Relaxed structures: InAlPAs

Hydrostatic pressure was applied to InAlPAs. The atoms and the lattice relaxed at each pressure.

InAlPAs (Pmm2), at 1.5 GPa, relaxed in PBEsol (VASP):
{"group": "Pmm2", "cell": {"a": 4.041, "b": 4.067, "c": 5.728}, "sites": [["Al", "1b", 0, 0.5, 0.7417], ["As", "1a", 0, 0, 0.978], ["In", "1c", 0.5, 0, 0.2592], ["P", "1d", 0.5, 0.5, 0.5211]]}

InAlPAs (Pmm2), at 3 GPa, relaxed in PBEsol (VASP):
{"group": "Pmm2", "cell": {"a": 4.016, "b": 4.043, "c": 5.689}, "sites": [["Al", "1b", 0, 0.5, 0.7417], ["As", "1a", 0, 0, 0.9777], ["In", "1c", 0.5, 0, 0.2593], ["P", "1d", 0.5, 0.5, 0.5213]]}

InAlPAs (Pmm2), at 6 GPa, relaxed in PBEsol (VASP):
{"group": "Pmm2", "cell": {"a": 3.973, "b": 4.001, "c": 5.618}, "sites": [["Al", "1b", 0, 0.5, 0.7416], ["As", "1a", 0, 0, 0.9772], ["In", "1c", 0.5, 0, 0.2596], ["P", "1d", 0.5, 0.5, 0.5216]]}
